Computed properties of Ag4Au2InSn (P3m1)

Ag4Au2InSn was built from Ag2CuSn (P3m1; itself made from Ag3Sn by substitution) by replacing Cu by Au, then making a 1 + 1 superlattice of Sn and In (0001) planes.

Method
Structure relaxed by r2SCAN in the program VASP. Relaxed separately: PBEsol (GPAW) and the machine-learned potential PET-OMAD-S.

Computing times, on virtual CPUs of a shared Intel Xeon server
Method | k-points | One run
r2SCAN (VASP) | 14×14×2 | not given
r2SCAN (GPAW) | 14×14×2 | 4 min on 8 CPUs
PBEsol (GPAW) | 14×14×2 | 1.8 min on 8 CPUs
TPSS (VASP) | 14×14×2 | not given
PET-OMAD-S | n/a | under 1 s on 1 CPU
One run is the wall time to compute the 8-atom cell from scratch, at fixed geometry with those k-points, plus any analysis of its bands, orbitals and charges, which differs between methods.

The density of states is a broadened average over interpolated bands, and can be 20% or more from the value at the Fermi level itself.

Structure
data_Ag4Au2InSn
_symmetry_space_group_name_H-M 'P3m1'
_symmetry_Int_Tables_number 156
_cell_length_a 3.038
_cell_length_b 3.038
_cell_length_c 19.196
_cell_angle_alpha 90
_cell_angle_beta 90
_cell_angle_gamma 120
loop_
_atom_site_label
_atom_site_fract_x
_atom_site_fract_y
_atom_site_fract_z
Au1 0.6667 0.3333 0.3745
Au2 0.6667 0.3333 0.8659
Ag1 0 0 0.2542
Ag2 0 0 0.7456
Ag3 0.6667 0.3333 0.1357
Ag4 0.6667 0.3333 0.6269
In1 0 0 0.4995
Sn1 0 0 0.9976

Properties
Property | Method and value
Formation energy (eV/atom) | r2SCAN gives 0.052, PBEsol gives 0.021, PET-OMAD-S gives 0.040
Volume per atom (Å³) | r2SCAN gives 19.18, PBEsol gives 18.50, PET-OMAD-S gives 18.48
Bulk modulus (GPa) | PET-OMAD-S gives 97
Density of states within 0.4 eV of E_F (states/eV per atom) | r2SCAN gives 0.28, PBEsol gives 0.29

It has no band gap in r2SCAN.

Stability
At 0 K, local-orbital LDA in the program SIESTA finds almost no stiffness against one strain. In r2SCAN it is unstable against its elements.